Relaxed structures: Hg2SnGeAs4

In Hg2SnGeAs4, every Ge atom was replaced by Si or Pb. Each began in the structure of Hg2SnGeAs4, and the atoms and the lattice relaxed within its symmetry.

Hg2SnGeAs4 (I-42m), relaxed in AM05 (VASP):
{"group": "I-42m", "cell": {"a": 5.947, "c": 12.218}, "sites": [["As", "8i", 0.2366, 0.2366, 0.6227], ["Ge", "2b", 0, 0, 0.5], ["Hg", "4d", 0, 0.5, 0.25], ["Sn", "2a", 0, 0, 0]]}

Hg2SnGeAs4 (I-42m), relaxed in TM (VASP):
{"group": "I-42m", "cell": {"a": 5.891, "c": 12.259}, "sites": [["As", "8i", 0.2354, 0.2354, 0.6212], ["Ge", "2b", 0, 0, 0.5], ["Hg", "4d", 0, 0.5, 0.25], ["Sn", "2a", 0, 0, 0]]}

Hg2SnGeAs4 (I-42m), relaxed in r2SCAN+SOC (our DFT code):
{"group": "I-42m", "cell": {"a": 5.927, "c": 12.214}, "sites": [["As", "8i", 0.236, 0.236, 0.6221], ["Ge", "2b", 0, 0, 0.5], ["Hg", "4d", 0, 0.5, 0.25], ["Sn", "2a", 0, 0, 0]]}

Hg2SnGeAs4 (I-42m), relaxed in HSE12s (our DFT code):
{"group": "I-42m", "cell": {"a": 5.914, "c": 12.264}, "sites": [["As", "8i", 0.2364, 0.2364, 0.6209], ["Ge", "2b", 0, 0, 0.5], ["Hg", "4d", 0, 0.5, 0.25], ["Sn", "2a", 0, 0, 0]]}

Hg2SnSiAs4 (I-42m), relaxed in AM05 (VASP):
{"group": "I-42m", "cell": {"a": 5.871, "c": 12.18}, "sites": [["As", "8i", 0.2292, 0.2292, 0.6198], ["Hg", "4d", 0, 0.5, 0.25], ["Si", "2b", 0, 0, 0.5], ["Sn", "2a", 0, 0, 0]]}

Hg2SnSiAs4 (I-42m), relaxed in TM (VASP):
{"group": "I-42m", "cell": {"a": 5.809, "c": 12.263}, "sites": [["As", "8i", 0.2286, 0.2286, 0.6184], ["Hg", "4d", 0, 0.5, 0.25], ["Si", "2b", 0, 0, 0.5], ["Sn", "2a", 0, 0, 0]]}

Hg2SnSiAs4 (I-42m), relaxed in r2SCAN+SOC (our DFT code):
{"group": "I-42m", "cell": {"a": 5.854, "c": 12.186}, "sites": [["As", "8i", 0.2293, 0.2293, 0.6194], ["Hg", "4d", 0, 0.5, 0.25], ["Si", "2b", 0, 0, 0.5], ["Sn", "2a", 0, 0, 0]]}

Hg2SnSiAs4 (I-42m), relaxed in HSE12s (our DFT code):
{"group": "I-42m", "cell": {"a": 5.842, "c": 12.23}, "sites": [["As", "8i", 0.2298, 0.2298, 0.6183], ["Hg", "4d", 0, 0.5, 0.25], ["Si", "2b", 0, 0, 0.5], ["Sn", "2a", 0, 0, 0]]}

Hg2SnSiAs4 (I-42m), relaxed in HSE06 (our DFT code):
{"group": "I-42m", "cell": {"a": 5.851, "c": 12.237}, "sites": [["As", "8i", 0.2298, 0.2298, 0.6185], ["Hg", "4d", 0, 0.5, 0.25], ["Si", "2b", 0, 0, 0.5], ["Sn", "2a", 0, 0, 0]]}

Hg2SnPbAs4 (I-42m), relaxed in PBEsol (our DFT code):
{"group": "I-42m", "cell": {"a": 6.146, "c": 12.243}, "sites": [["As", "8i", 0.2426, 0.2426, 0.1308], ["Hg", "4d", 0, 0.5, 0.25], ["Pb", "2b", 0, 0, 0.5], ["Sn", "2a", 0, 0, 0]]}

Hg2SnPbAs4 (I-42m), relaxed in AM05 (VASP):
{"group": "I-42m", "cell": {"a": 6.168, "c": 12.309}, "sites": [["As", "8i", 0.2423, 0.2423, 0.1306], ["Hg", "4d", 0, 0.5, 0.25], ["Pb", "2b", 0, 0, 0.5], ["Sn", "2a", 0, 0, 0]]}

Hg2SnPbAs4 (I-42m), relaxed in TM (VASP):
{"group": "I-42m", "cell": {"a": 6.135, "c": 12.281}, "sites": [["As", "8i", 0.242, 0.242, 0.1296], ["Hg", "4d", 0, 0.5, 0.25], ["Pb", "2b", 0, 0, 0.5], ["Sn", "2a", 0, 0, 0]]}

Hg2SnPbAs4 (I-42m), relaxed in r2SCAN+SOC (our DFT code):
{"group": "I-42m", "cell": {"a": 6.152, "c": 12.301}, "sites": [["As", "8i", 0.2428, 0.2428, 0.1301], ["Hg", "4d", 0, 0.5, 0.25], ["Pb", "2b", 0, 0, 0.5], ["Sn", "2a", 0, 0, 0]]}

Hg2SnPbAs4 (I-42m), relaxed in HSE12s (our DFT code):
{"group": "I-42m", "cell": {"a": 6.133, "c": 12.372}, "sites": [["As", "8i", 0.2434, 0.2434, 0.1283], ["Hg", "4d", 0, 0.5, 0.25], ["Pb", "2b", 0, 0, 0.5], ["Sn", "2a", 0, 0, 0]]}

Hg2SnPbAs4 (I-42m), relaxed in HSE06 (our DFT code):
{"group": "I-42m", "cell": {"a": 6.144, "c": 12.375}, "sites": [["As", "8i", 0.2433, 0.2433, 0.1287], ["Hg", "4d", 0, 0.5, 0.25], ["Pb", "2b", 0, 0, 0.5], ["Sn", "2a", 0, 0, 0]]}

Hg2SnPbAs4 (I-42m), relaxed in LDA (CP2K):
{"group": "I-42m", "cell": {"a": 6.064, "c": 12.16}, "sites": [["As", "8i", 0.2443, 0.2443, 0.1294], ["Hg", "4d", 0, 0.5, 0.25], ["Pb", "2b", 0, 0, 0.5], ["Sn", "2a", 0, 0, 0]]}

Hg2SnPbAs4 (I-42m), held on the lattice of Hg2SnGeAs4, relaxed in r2SCAN (our DFT code):
{"group": "I-42m", "cell": {"a": 5.927, "c": 12.292}, "sites": [["As", "8i", 0.243, 0.243, 0.1289], ["Hg", "4d", 0, 0.5, 0.25], ["Pb", "2b", 0, 0, 0.5], ["Sn", "2a", 0, 0, 0]]}

Hg2SnPbAs4 (I-42m), held on the lattice of Hg2SnGeAs4, relaxed in PBEsol (our DFT code):
{"group": "I-42m", "cell": {"a": 5.924, "c": 12.17}, "sites": [["As", "8i", 0.2431, 0.2431, 0.1303], ["Hg", "4d", 0, 0.5, 0.25], ["Pb", "2b", 0, 0, 0.5], ["Sn", "2a", 0, 0, 0]]}

Hg2SnPbAs4 (I-42m), held on the lattice of Hg2SnGeAs4, relaxed in AM05 (VASP):
{"group": "I-42m", "cell": {"a": 5.947, "c": 12.219}, "sites": [["As", "8i", 0.2428, 0.2428, 0.1302], ["Hg", "4d", 0, 0.5, 0.25], ["Pb", "2b", 0, 0, 0.5], ["Sn", "2a", 0, 0, 0]]}

Hg2SnPbAs4 (I-42m), held on the lattice of Hg2SnGeAs4, relaxed in TM (VASP):
{"group": "I-42m", "cell": {"a": 5.891, "c": 12.259}, "sites": [["As", "8i", 0.2428, 0.2428, 0.129], ["Hg", "4d", 0, 0.5, 0.25], ["Pb", "2b", 0, 0, 0.5], ["Sn", "2a", 0, 0, 0]]}

Hg2SnPbAs4 (I-42m), held on the lattice of Hg2SnGeAs4, relaxed in r2SCAN+SOC (our DFT code):
{"group": "I-42m", "cell": {"a": 5.927, "c": 12.214}, "sites": [["As", "8i", 0.2434, 0.2434, 0.1296], ["Hg", "4d", 0, 0.5, 0.25], ["Pb", "2b", 0, 0, 0.5], ["Sn", "2a", 0, 0, 0]]}

Hg2SnPbAs4 (I-42m), held on the lattice of Hg2SnGeAs4, relaxed in HSE12s (our DFT code):
{"group": "I-42m", "cell": {"a": 5.913, "c": 12.266}, "sites": [["As", "8i", 0.2439, 0.2439, 0.1281], ["Hg", "4d", 0, 0.5, 0.25], ["Pb", "2b", 0, 0, 0.5], ["Sn", "2a", 0, 0, 0]]}

Hg2SnPbAs4 (I-42m), held on the lattice of Hg2SnGeAs4, relaxed in HSE06 (our DFT code):
{"group": "I-42m", "cell": {"a": 5.924, "c": 12.27}, "sites": [["As", "8i", 0.2438, 0.2438, 0.1284], ["Hg", "4d", 0, 0.5, 0.25], ["Pb", "2b", 0, 0, 0.5], ["Sn", "2a", 0, 0, 0]]}
